Ti2V2Si3Sn (Pm)

Ti2V2Si3Sn was derived from Ti2V2Si3Ge (Pm; itself made from TiSi by substitution) by replacing Ge by Sn.

PBE: plane-wave DFT (VASP), gave the structure
PET-OMat-S: machine-learned potential, relaxed for itself
r2SCAN: meta-GGA DFT (VASP), at the PBE geometry

Computing times, on virtual CPUs of a shared server
Method | k-points | One run
PBE (VASP) | 8×11×6 | 2.1 min on 8 CPUs
r2SCAN (VASP) | 8×11×6 | 6 min on 8 CPUs
PET-OMat-S | n/a | under 1 s on 1 CPU
One run is the wall time to compute the 8-atom cell from scratch, at fixed geometry with those k-points, plus any analysis of its bands, orbitals and charges, which differs between methods.

The density of states is a broadened average over interpolated bands, and can be 20% or more from the value at the Fermi level itself.

Property | Method and value
Formation energy (eV/atom) | PBE gives −0.353, PET-OMat-S gives −0.358
Volume per atom (Å³) | PBE gives 15.51, PET-OMat-S gives 15.49
Bulk modulus (GPa) | PET-OMat-S gives 136
Density of states at E_F (states/eV per atom) | PBE gives 0.74, r2SCAN gives 0.67

It has no band gap in PBE, and the states at the Fermi level are mainly V d and Ti d.

At 0 K, PET-OMat-S finds it unstable, with imaginary vibration in a supercell of 64 atoms (down to 104i cm⁻¹).

{"space_group": "Pm (No. 6)", "abc_angstrom": [5.012, 3.71, 6.675], "angles": [90, 90.75, 90], "sites": [["Si", "1a", 0.3885, 0, 0.7036], ["Si", "1a", 0.5603, 0, 0.2062], ["Si", "1b", 0.8406, 0.5, 0.292], ["Ti", "1b", 0.3292, 0.5, 0.417], ["Ti", "1a", 0.0796, 0, 0.0997], ["V", "1a", 0.8292, 0, 0.5344], ["V", "1b", 0.5438, 0.5, 0.9553], ["Sn", "1b", 0.0228, 0.5, 0.7917]]}